Relaxed structures: BaSrRu2O6

In BaSrRu2O6, every Sr atom was replaced by Ca or Pb. Each began in the structure of BaSrRu2O6, and the atoms and the lattice relaxed within its symmetry.

BaCaRu2O6 (Imm2), spin-polarized, relaxed in PBE (VASP):
{"group": "Imm2", "cell": {"a": 5.651, "b": 7.903, "c": 5.647}, "sites": [["Ba", "2a", 0, 0, 0], ["Ca", "2b", 0, 0.5, 0.9806], ["O", "2a", 0, 0, 0.5443], ["O", "2b", 0, 0.5, 0.4082], ["O", "8e", 0.2331, 0.2886, 0.7678], ["Ru", "4d", 0, 0.2503, 0.4978]]}

BaPbRu2O6 (Imm2), spin-polarized, relaxed in PBE (VASP):
{"group": "Imm2", "cell": {"a": 5.692, "b": 8.001, "c": 5.721}, "sites": [["Ba", "2a", 0, 0, 0.9982], ["O", "2a", 0, 0, 0.5355], ["O", "2b", 0, 0.5, 0.4428], ["O", "8e", 0.2401, 0.2778, 0.7603], ["Pb", "2b", 0, 0.5, 0.9856], ["Ru", "4d", 0, 0.2499, 0.4982]]}

BaCaRu2O6 (Imm2), held on the lattice of BaSrRu2O6, spin-polarized, relaxed in PBE (VASP):
{"group": "Imm2", "cell": {"a": 5.663, "b": 7.997, "c": 5.704}, "sites": [["Ba", "2a", 0, 0, 0.9994], ["Ca", "2b", 0, 0.5, 0.9796], ["O", "2a", 0, 0, 0.5443], ["O", "2b", 0, 0.5, 0.4098], ["O", "8e", 0.2336, 0.2884, 0.7679], ["Ru", "4d", 0, 0.2499, 0.4977]]}
